Relaxed structures: AuCu4

In AuCu4, every Au atom was replaced by Ag, Cd, Pt or Hg. Each began in the structure of AuCu4, and the atoms and the lattice relaxed within its symmetry.

AuCu4 (I4/m), relaxed in AM05 (VASP):
{"group": "I4/m", "cell": {"a": 5.836, "c": 3.677}, "sites": [["Au", "2a", 0, 0, 0], ["Cu", "8h", 0.0955, 0.6939, 0.5]]}

AuCu4 (I4/m), relaxed in HSE06 (our DFT code):
{"group": "I4/m", "cell": {"a": 5.908, "c": 3.779}, "sites": [["Au", "2a", 0, 0, 0], ["Cu", "8h", 0.0952, 0.6951, 0.5]]}

AuCu4 (I4/m), relaxed in HISS (our DFT code):
{"group": "I4/m", "cell": {"a": 5.898, "c": 3.782}, "sites": [["Au", "2a", 0, 0, 0], ["Cu", "8h", 0.0952, 0.6954, 0.5]]}

AuCu4 (I4/m), relaxed in WC (SIESTA):
{"group": "I4/m", "cell": {"a": 5.859, "c": 3.674}, "sites": [["Au", "2a", 0, 0, 0], ["Cu", "8h", 0.0946, 0.6928, 0.5]]}

AgCu4 (I4/m), relaxed in AM05 (VASP):
{"group": "I4/m", "cell": {"a": 5.827, "c": 3.664}, "sites": [["Ag", "2a", 0, 0, 0], ["Cu", "8h", 0.0951, 0.6937, 0.5]]}

AgCu4 (I4/m), relaxed in HSE06 (our DFT code):
{"group": "I4/m", "cell": {"a": 5.988, "c": 3.68}, "sites": [["Ag", "2a", 0, 0, 0], ["Cu", "8h", 0.0965, 0.6928, 0.5]]}

CdCu4 (I4/m), relaxed in PBEsol (our DFT code):
{"group": "I4/m", "cell": {"a": 5.893, "c": 3.717}, "sites": [["Cd", "2a", 0, 0, 0], ["Cu", "8h", 0.0927, 0.6913, 0.5]]}

CdCu4 (I4/m), relaxed in AM05 (VASP):
{"group": "I4/m", "cell": {"a": 5.901, "c": 3.725}, "sites": [["Cd", "2a", 0, 0, 0], ["Cu", "8h", 0.0926, 0.6912, 0.5]]}

CdCu4 (I4/m), relaxed in HSE06 (our DFT code):
{"group": "I4/m", "cell": {"a": 5.989, "c": 3.815}, "sites": [["Cd", "2a", 0, 0, 0], ["Cu", "8h", 0.092, 0.6921, 0.5]]}

PtCu4 (I4/m), relaxed in AM05 (VASP):
{"group": "I4/m", "cell": {"a": 5.743, "c": 3.682}, "sites": [["Cu", "8h", 0.0964, 0.6969, 0.5], ["Pt", "2a", 0, 0, 0]]}

HgCu4 (I4/m), relaxed in PBEsol (our DFT code):
{"group": "I4/m", "cell": {"a": 5.957, "c": 3.685}, "sites": [["Cu", "8h", 0.0941, 0.6895, 0.5], ["Hg", "2a", 0, 0, 0]]}

HgCu4 (I4/m), relaxed in AM05 (VASP):
{"group": "I4/m", "cell": {"a": 5.966, "c": 3.689}, "sites": [["Cu", "8h", 0.0941, 0.6894, 0.5], ["Hg", "2a", 0, 0, 0]]}

HgCu4 (I4/m), relaxed in HSE06 (our DFT code):
{"group": "I4/m", "cell": {"a": 6.016, "c": 3.813}, "sites": [["Cu", "8h", 0.093, 0.6914, 0.5], ["Hg", "2a", 0, 0, 0]]}

HgCu4 (I4/m), relaxed in HISS (our DFT code):
{"group": "I4/m", "cell": {"a": 6.001, "c": 3.817}, "sites": [["Cu", "8h", 0.0932, 0.692, 0.5], ["Hg", "2a", 0, 0, 0]]}

HgCu4 (I4/m), relaxed in WC (SIESTA):
{"group": "I4/m", "cell": {"a": 5.987, "c": 3.659}, "sites": [["Cu", "8h", 0.0949, 0.6887, 0.5], ["Hg", "2a", 0, 0, 0]]}
